Relaxed structures: TiTa8AlC6

A uniaxial stress strained TiTa8AlC6 along [11-20]. Positive strain is tensile. The atoms and the rest of the lattice relaxed, so that the only stress is the imposed one.

TiTa8AlC6 (P-6m2), spin-polarized, relaxed in PBE:
{"group": "P-6m2", "cell": {"a": 3.128, "c": 24.696}, "sites": [["Al", "1a", 0, 0, 0], ["C", "2g", 0, 0, 0.3526], ["C", "2h", "1/3", "2/3", 0.1399], ["C", "2i", "2/3", "1/3", 0.2458], ["Ta", "2g", 0, 0, 0.192], ["Ta", "2h", "1/3", "2/3", 0.3], ["Ta", "2i", "2/3", "1/3", 0.0908], ["Ta", "2i", "2/3", "1/3", 0.4017], ["Ti", "1d", "1/3", "2/3", 0.5]]}

TiTa8AlC6 (P-6m2), spin-polarized, relaxed in r2SCAN (doubtful):
{"group": "P-6m2", "cell": {"a": 3.117, "c": 24.635}, "sites": [["Al", "1a", 0, 0, 0], ["C", "2g", 0, 0, 0.3523], ["C", "2h", "1/3", "2/3", 0.1398], ["C", "2i", "2/3", "1/3", 0.2455], ["Ta", "2g", 0, 0, 0.1918], ["Ta", "2h", "1/3", "2/3", 0.2998], ["Ta", "2i", "2/3", "1/3", 0.0906], ["Ta", "2i", "2/3", "1/3", 0.4013], ["Ti", "1d", "1/3", "2/3", 0.5]]}

TiTa8AlC6 (P-6m2), -1% uniaxial strain along [11-20], spin-polarized, relaxed in PBE (doubtful: the cells may differ in a second way, such as a distortion that only some of them made, so their differences needn't come from the stated change):
{"group": "Amm2", "cell": {"a": 24.741, "b": 3.097, "c": 5.438}, "sites": [["Al", "2a", 0, 0, 0.6723], ["C", "4c", 0.1399, 0, 0.3365], ["C", "4c", 0.2459, 0, 0.0014], ["C", "4c", 0.3527, 0, 0.666], ["Ta", "4c", 0.0908, 0, 0.0038], ["Ta", "4c", 0.1921, 0, 0.6692], ["Ta", "4c", 0.3001, 0, 0.3336], ["Ta", "4c", 0.4018, 0, 0.9988], ["Ti", "2b", 0.5, 0, 0.3091]]}

TiTa8AlC6 (P-6m2), -2% uniaxial strain along [11-20], spin-polarized, relaxed in PBE (doubtful: the cells may differ in a second way, such as a distortion that only some of them made, so their differences needn't come from the stated change):
{"group": "Amm2", "cell": {"a": 24.797, "b": 3.066, "c": 5.453}, "sites": [["Al", "2a", 0, 0, 0.6765], ["C", "4c", 0.14, 0, 0.3383], ["C", "4c", 0.246, 0, 0.0015], ["C", "4c", 0.3528, 0, 0.6644], ["Ta", "4c", 0.0909, 0, 0.0063], ["Ta", "4c", 0.1922, 0, 0.6705], ["Ta", "4c", 0.3002, 0, 0.3326], ["Ta", "4c", 0.402, 0, 0.9965], ["Ti", "2b", 0.5, 0, 0.303]]}

TiTa8AlC6 (P-6m2), -3% uniaxial strain along [11-20], spin-polarized, relaxed in PBE (doubtful: the cells may differ in a second way, such as a distortion that only some of them made, so their differences needn't come from the stated change):
{"group": "Amm2", "cell": {"a": 24.857, "b": 3.034, "c": 5.468}, "sites": [["Al", "2a", 0, 0, 0.6807], ["C", "4c", 0.1401, 0, 0.3403], ["C", "4c", 0.2461, 0, 0.0016], ["C", "4c", 0.353, 0, 0.6627], ["Ta", "4c", 0.0909, 0, 0.0091], ["Ta", "4c", 0.1923, 0, 0.6719], ["Ta", "4c", 0.3004, 0, 0.3316], ["Ta", "4c", 0.4021, 0, 0.994], ["Ti", "2b", 0.5, 0, 0.2971]]}

TiTa8AlC6 (P-6m2), -3% uniaxial strain along [11-20], spin-polarized, relaxed in r2SCAN (doubtful: the cells may differ in a second way, such as a distortion that only some of them made, so their differences needn't come from the stated change):
{"group": "Amm2", "cell": {"a": 24.792, "b": 3.024, "c": 5.447}, "sites": [["Al", "2a", 0, 0, 0.6805], ["C", "4c", 0.14, 0, 0.34], ["C", "4c", 0.2458, 0, 0.0018], ["C", "4c", 0.3527, 0, 0.6634], ["Ta", "4c", 0.0907, 0, 0.0084], ["Ta", "4c", 0.1921, 0, 0.6715], ["Ta", "4c", 0.3002, 0, 0.3321], ["Ta", "4c", 0.4019, 0, 0.9954], ["Ti", "2b", 0.5, 0, 0.2944]]}

TiTa8AlC6 (P-6m2), -3% uniaxial strain along [11-20], other dimensions held, spin-polarized, relaxed in PBE (doubtful: the cells may differ in a second way, such as a distortion that only some of them made, so their differences needn't come from the stated change):
{"group": "Amm2", "cell": {"a": 24.696, "b": 3.034, "c": 5.418}, "sites": [["Al", "2a", 0, 0, 0.6784], ["C", "4c", 0.1398, 0, 0.3392], ["C", "4c", 0.2461, 0, 0.0016], ["C", "4c", 0.3533, 0, 0.6637], ["Ta", "4c", 0.0903, 0, 0.0075], ["Ta", "4c", 0.1922, 0, 0.6711], ["Ta", "4c", 0.3005, 0, 0.3323], ["Ta", "4c", 0.4027, 0, 0.9953], ["Ti", "2b", 0.5, 0, 0.3004]]}
